Computed properties of YCuAl5 (P4/mmm)

YCuAl5 was built from YNiAl5 (P4/mmm) by replacing Ni by Cu.

Method
The geometry is from r2SCAN (500 eV cutoff) under symmetry constraints. Values from PBEsol and the machine-learned potential MACE-MPA-0 follow a separate relaxation.

Computing times, on virtual CPUs of a shared AMD EPYC server
Method | k-points | One run
r2SCAN | 10×10×6 | 44 s on 1 CPU
PBEsol | 10×10×6 | 32 s on 1 CPU
r2SCAN+rVV10 | 10×10×6 | 26 s on 1 CPU
HSE06 | 8×8×5 | 38 s on 4 CPUs
MACE-MPA-0 | n/a | under 1 s on 1 CPU
One run is the wall time to compute the 7-atom cell from scratch, at fixed geometry with those k-points, plus any analysis of its bands, orbitals and charges, which differs between methods.

The resistivity is only the part that phonons cause in a perfect, ordered crystal, by the Boltzmann equation with harmonic phonons and no thermal expansion. In tests, half of 74 compounds measured 1.1 to 2 times r2SCAN's value, or 1.2 to 2.1 times PBEsol's, in part from their defects. A quarter measured more, carbides often several times as much, and a few about a third less than was computed. The mean over directions is the inverse of the mean conductivity, and is near a polycrystal's value.

Properties
Property | r2SCAN | PBEsol | MACE-MPA-0
Formation energy (eV/atom) | −0.301 | −0.293 | −0.287
Volume per atom (Å³) | 17.72 | 17.51 | 17.95
Resistivity from phonons at 300 K (mean over directions), in μΩ cm | 12.6 | 13.3 | n/a
Bulk modulus (GPa) | n/a | 85 | 80

It has no band gap in r2SCAN. It has none in HSE06 either.

Stability
At 0 K, r2SCAN finds no imaginary vibration in a supercell of 126 atoms, though MACE-MPA-0 finds it unstable, with imaginary vibration in a supercell of 56 atoms (down to 48i cm⁻¹).

Structure
The crystal is tetragonal (P4/mmm). Its primitive cell in extended XYZ format, in Å:
7
Lattice="4.2562 0 0 0 4.2562 0 0 0 6.8461" pbc="T T T"
Al 2.128 2.128 0
Al 0 2.128 2.072
Al 0 2.128 4.774
Al 2.128 0 2.072
Al 2.128 0 4.774
Cu 0 0 3.423
Y 0 0 0